Relaxed structures: HfZrTiN3

The amount of S in HfZrTiN3 was varied, by putting it in place of one N atom (next to 3 Hf and 3 Zr) in cells of 24 and 12 atoms. In each cell the atoms and the lattice relaxed.

HfZrTiN3 (P3m1), relaxed in AM05 (SIESTA):
{"group": "P3m1", "cell": {"a": 3.138, "c": 7.653}, "sites": [["Hf", "1c", "2/3", "1/3", 0.8417], ["N", "1a", 0, 0, 0.6732], ["N", "1b", "1/3", "2/3", 0.0088], ["N", "1c", "2/3", "1/3", 0.3169], ["Ti", "1a", 0, 0, 0.168], ["Zr", "1b", "1/3", "2/3", 0.4914]]}

S substituting for N (next to 3 Hf and 3 Zr) in HfZrTiN3 (P3m1), 8.33% S, relaxed in PBEsol (Quantum ESPRESSO):
{"group": "P3m1", "cell": {"a": 6.355, "c": 7.744}, "sites": [["Hf", "1b", "1/3", "2/3", 0.8387], ["Hf", "3d", 0.3515, 0.1757, 0.8547], ["N", "1b", "1/3", "2/3", 0.3022], ["N", "1c", "2/3", "1/3", 0.0215], ["N", "3d", 0.1668, 0.3336, 0.0086], ["N", "3d", 0.333, 0.1665, 0.3182], ["N", "3d", 0.5003, 0.0006, 0.6742], ["S", "1a", 0, 0, 0.6677], ["Ti", "1a", 0, 0, 0.169], ["Ti", "3d", 0.5005, 0.0011, 0.1677], ["Zr", "1c", "2/3", "1/3", 0.4941], ["Zr", "3d", 0.177, 0.3541, 0.4789]]}

S substituting for N (next to 3 Hf and 3 Zr) in HfZrTiN3 (P3m1), 8.33% S, relaxed in AM05 (SIESTA):
{"group": "P3m1", "cell": {"a": 6.358, "c": 7.758}, "sites": [["Hf", "1b", "1/3", "2/3", 0.8388], ["Hf", "3d", 0.3518, 0.1759, 0.8545], ["N", "1b", "1/3", "2/3", 0.3015], ["N", "1c", "2/3", "1/3", 0.0218], ["N", "3d", "1/6", "1/3", 0.0087], ["N", "3d", 0.3327, 0.1664, 0.3179], ["N", "3d", 0.5002, 0.0005, 0.6744], ["S", "1a", 0, 0, 0.6683], ["Ti", "1a", 0, 0, 0.1687], ["Ti", "3d", 0.5006, 0.0012, 0.1676], ["Zr", "1c", "2/3", "1/3", 0.4942], ["Zr", "3d", 0.177, 0.3541, 0.4792]]}

S substituting for N (next to 3 Hf and 3 Zr) in HfZrTiN3 (P3m1), 16.7% S, relaxed in PBEsol (Quantum ESPRESSO):
12
Lattice="1.5857 -2.7465 0 -3.1714 0 0 0 0 -16.1358" pbc="T T T"
N 0 0 -16.023
Hf -1.586 -0.916 -14.747
N 0 -1.831 -13.49
Zr 0 0 -12.136
N -1.586 -0.916 -10.816
Ti 0 -1.831 -9.616
N 0 0 -8.478
Hf -1.586 -0.916 -7.277
S 0 -1.831 -5.428
Zr 0 0 -3.5
N -1.586 -0.916 -2.224
Ti 0 -1.831 -1.149

S substituting for N (next to 3 Hf and 3 Zr) in HfZrTiN3 (P3m1), 16.7% S, relaxed in AM05 (SIESTA):
12
Lattice="1.5858 -2.7467 0 -3.1716 0 0 0 0 -16.1622" pbc="T T T"
N 0 0 -16.051
Hf -1.586 -0.916 -14.77
N 0 -1.831 -13.515
Zr 0 0 -12.158
N -1.586 -0.916 -10.83
Ti 0 -1.831 -9.628
N 0 0 -8.493
Hf -1.586 -0.916 -7.285
S 0 -1.831 -5.44
Zr 0 0 -3.511
N -1.586 -0.916 -2.224
Ti 0 -1.831 -1.151
